Relaxed structures: Mo2STe3

One point defect at a time was put into Mo2STe3: S vacancy; Mo vacancy (next to 3 S and 3 Te). The perfect cell has 24 atoms. Its lattice was held, and the atoms relaxed.

A neutral S vacancy in Mo2STe3 (P3m1), 24-atom cell, spin-polarized, relaxed in rev-vdW-DF2 (VASP):
{"group": "P3m1", "cell": {"a": 6.877, "c": 13.61}, "sites": [["Mo", "1a", 0, 0, 0.2425], ["Mo", "1c", "2/3", "1/3", 0.7674], ["Mo", "3d", 0.0002, 0.5001, 0.2423], ["Mo", "3d", 0.1695, 0.3389, 0.7689], ["S", "3d", 0.5012, 0.0024, 0.8726], ["Te", "1a", 0, 0, 0.6381], ["Te", "1c", "2/3", "1/3", 0.106], ["Te", "1c", "2/3", "1/3", 0.3779], ["Te", "3d", 0.0037, 0.5019, 0.6297], ["Te", "3d", 0.1665, 0.333, 0.106], ["Te", "3d", 0.1666, 0.3332, 0.3784]]}

A neutral Mo vacancy (next to 3 S and 3 Te) in Mo2STe3 (P3m1), 24-atom cell, spin-polarized, relaxed in rev-vdW-DF2 (VASP):
{"group": "P3m1", "cell": {"a": 6.877, "c": 13.61}, "sites": [["Mo", "1b", "1/3", "2/3", 0.2403], ["Mo", "3d", 0.3334, 0.1667, 0.2412], ["Mo", "3d", 0.5064, 0.0127, 0.7774], ["S", "1b", "1/3", "2/3", 0.8767], ["S", "3d", 0.3244, 0.1622, 0.8686], ["Te", "1a", 0, 0, 0.105], ["Te", "1a", 0, 0, 0.3771], ["Te", "1b", "1/3", "2/3", 0.6412], ["Te", "3d", 0.0011, 0.5005, 0.377], ["Te", "3d", 0.3402, 0.1701, 0.6287], ["Te", "3d", 0.5004, 0.0008, 0.1045]]}
